Relaxed structures: CsPbI2Br

In CsPbI2Br, every Pb atom was replaced by Ge or Sn. Each began in the structure of CsPbI2Br, and the atoms and the lattice relaxed within its symmetry.

CsPbI2Br (P4/mmm), unstable to distortion according to a learned potential, relaxed in r2SCAN+D3(BJ) (GPAW):
{"group": "P4/mmm", "cell": {"a": 6.322, "c": 5.887}, "sites": [["Br", "1b", 0, 0, 0.5], ["Cs", "1d", 0.5, 0.5, 0.5], ["I", "2f", 0, 0.5, 0], ["Pb", "1a", 0, 0, 0]]}

CsGeI2Br (P4/mmm), unstable to distortion according to a learned potential, relaxed in r2SCAN+D3(BJ) (GPAW):
{"group": "P4/mmm", "cell": {"a": 5.93, "c": 5.519}, "sites": [["Br", "1b", 0, 0, 0.5], ["Cs", "1d", 0.5, 0.5, 0.5], ["Ge", "1a", 0, 0, 0], ["I", "2f", 0, 0.5, 0]]}

CsSnI2Br (P4/mmm), unstable to distortion according to a learned potential, relaxed in r2SCAN+D3(BJ) (GPAW):
{"group": "P4/mmm", "cell": {"a": 6.222, "c": 5.78}, "sites": [["Br", "1b", 0, 0, 0.5], ["Cs", "1d", 0.5, 0.5, 0.5], ["I", "2f", 0, 0.5, 0], ["Sn", "1a", 0, 0, 0]]}
